Computed properties of TiTa2Nb2Ru5 (P4/mmm)

The starting structure is that of TaRu (Pm-3m), with 2/5 of the Ta replaced by Nb and 1/5 of the Ta replaced by Ti in one ordered arrangement.

Method
Structure relaxed by r2SCAN in the program VASP. Relaxed separately: PBE (VASP) and the machine-learned potential PET-MAD-S 1.6.

Computing times, on virtual CPUs of a shared server
Method | k-points | One run
r2SCAN (VASP) | 10×10×2 | not given
r2SCAN (GPAW) | 10×10×2 | 3.5 min on 8 CPUs
PBE (VASP) | 10×10×2 | not given
rSCAN (VASP) | 10×10×2 | not given
PET-MAD-S 1.6 | n/a | under 1 s on 1 CPU
One run is the wall time to compute the 10-atom cell from scratch, at fixed geometry with those k-points, plus any analysis of its bands, orbitals and charges, which differs between methods.

A machine-learned potential finds that this structure, once disturbed, distorts and gains at least 12 meV per atom. The density of states is a broadened average over interpolated bands, and can be 20% or more from the value at the Fermi level itself.

Structure
The crystal is tetragonal (P4/mmm). Its primitive cell in fractional coordinates:
a, b, c = 3.063, 3.063, 16.585 Å; α, β, γ = 90°, 90°, 90°
Ti 0.5 0.5 0.5
Nb 0.5 0.5 0.8971
Nb 0.5 0.5 0.1029
Ru 0 0 0.7865
Ru 0 0 0
Ru 0 0 0.2135
Ru 0 0 0.407
Ru 0 0 0.593
Ta 0.5 0.5 0.307
Ta 0.5 0.5 0.693

Properties
Formation energy (eV/atom): r2SCAN gives −0.417, PBE gives −0.359, PET-MAD-S 1.6 gives −0.421
Volume per atom (Å³): r2SCAN gives 15.56, PBE gives 15.73, PET-MAD-S 1.6 gives 15.61
Bulk modulus (GPa): PET-MAD-S 1.6 gives 180
Density of states at E_F (states/eV per atom): r2SCAN gives 0.82, PBE gives 0.92

It has no band gap in r2SCAN, and the states at the Fermi level are mainly Ru d and Nb d.

Stability
At 0 K, PET-MAD-S 1.6 finds it unstable, with imaginary vibration in a supercell of 40 atoms (down to 36i cm⁻¹).